Relaxed structures: YbNi2Ge2

A uniaxial stress strained YbNi2Ge2 along [001]. Positive strain is tensile. The atoms and the rest of the lattice relaxed, so that the only stress is the imposed one.

YbNi2Ge2 (I4/mmm), relaxed in r2SCAN (VASP):
{"group": "I4/mmm", "cell": {"a": 4.014, "c": 9.832}, "sites": [["Ge", "4e", 0, 0, 0.3702], ["Ni", "4d", 0, 0.5, 0.25], ["Yb", "2a", 0, 0, 0]]}

YbNi2Ge2 (I4/mmm), -1.5% uniaxial strain along [001], relaxed in r2SCAN (VASP):
{"group": "I4/mmm", "cell": {"a": 4.036, "c": 9.684}, "sites": [["Ge", "4e", 0, 0, 0.3695], ["Ni", "4d", 0, 0.5, 0.25], ["Yb", "2a", 0, 0, 0]]}

YbNi2Ge2 (I4/mmm), -1.5% uniaxial strain along [001], relaxed in PBEsol (VASP):
{"group": "I4/mmm", "cell": {"a": 4.016, "c": 9.631}, "sites": [["Ge", "4e", 0, 0, 0.3702], ["Ni", "4d", 0, 0.5, 0.25], ["Yb", "2a", 0, 0, 0]]}

YbNi2Ge2 (I4/mmm), -1.5% uniaxial strain along [001], relaxed in r2SCAN+rVV10 (VASP):
{"group": "I4/mmm", "cell": {"a": 4.019, "c": 9.657}, "sites": [["Ge", "4e", 0, 0, 0.37], ["Ni", "4d", 0, 0.5, 0.25], ["Yb", "2a", 0, 0, 0]]}

YbNi2Ge2 (I4/mmm), +1.5% uniaxial strain along [001], relaxed in r2SCAN (VASP):
{"group": "I4/mmm", "cell": {"a": 3.994, "c": 9.979}, "sites": [["Ge", "4e", 0, 0, 0.3706], ["Ni", "4d", 0, 0.5, 0.25], ["Yb", "2a", 0, 0, 0]]}

YbNi2Ge2 (I4/mmm), +1.5% uniaxial strain along [001], relaxed in PBEsol (VASP):
{"group": "I4/mmm", "cell": {"a": 3.971, "c": 9.925}, "sites": [["Ge", "4e", 0, 0, 0.3717], ["Ni", "4d", 0, 0.5, 0.25], ["Yb", "2a", 0, 0, 0]]}

YbNi2Ge2 (I4/mmm), +1.5% uniaxial strain along [001], relaxed in r2SCAN+rVV10 (VASP):
{"group": "I4/mmm", "cell": {"a": 3.976, "c": 9.951}, "sites": [["Ge", "4e", 0, 0, 0.3712], ["Ni", "4d", 0, 0.5, 0.25], ["Yb", "2a", 0, 0, 0]]}

YbNi2Ge2 (I4/mmm), +3% uniaxial strain along [001], relaxed in r2SCAN (VASP):
{"group": "I4/mmm", "cell": {"a": 3.973, "c": 10.127}, "sites": [["Ge", "4e", 0, 0, 0.3711], ["Ni", "4d", 0, 0.5, 0.25], ["Yb", "2a", 0, 0, 0]]}

YbNi2Ge2 (I4/mmm), +3% uniaxial strain along [001], relaxed in PBEsol (VASP):
{"group": "I4/mmm", "cell": {"a": 3.947, "c": 10.071}, "sites": [["Ge", "4e", 0, 0, 0.3724], ["Ni", "4d", 0, 0.5, 0.25], ["Yb", "2a", 0, 0, 0]]}

YbNi2Ge2 (I4/mmm), +3% uniaxial strain along [001], relaxed in r2SCAN+rVV10 (VASP):
{"group": "I4/mmm", "cell": {"a": 3.953, "c": 10.098}, "sites": [["Ge", "4e", 0, 0, 0.3719], ["Ni", "4d", 0, 0.5, 0.25], ["Yb", "2a", 0, 0, 0]]}

YbNi2Ge2 (I4/mmm), +3% uniaxial strain along [001], other dimensions held, relaxed in r2SCAN (VASP):
{"group": "I4/mmm", "cell": {"a": 4.014, "c": 10.127}, "sites": [["Ge", "4e", 0, 0, 0.3698], ["Ni", "4d", 0, 0.5, 0.25], ["Yb", "2a", 0, 0, 0]]}

YbNi2Ge2 (I4/mmm), +3% uniaxial strain along [001], other dimensions held, relaxed in PBEsol (VASP):
{"group": "I4/mmm", "cell": {"a": 3.993, "c": 10.071}, "sites": [["Ge", "4e", 0, 0, 0.3708], ["Ni", "4d", 0, 0.5, 0.25], ["Yb", "2a", 0, 0, 0]]}

YbNi2Ge2 (I4/mmm), +3% uniaxial strain along [001], other dimensions held, relaxed in r2SCAN+rVV10 (VASP):
{"group": "I4/mmm", "cell": {"a": 3.997, "c": 10.098}, "sites": [["Ge", "4e", 0, 0, 0.3704], ["Ni", "4d", 0, 0.5, 0.25], ["Yb", "2a", 0, 0, 0]]}
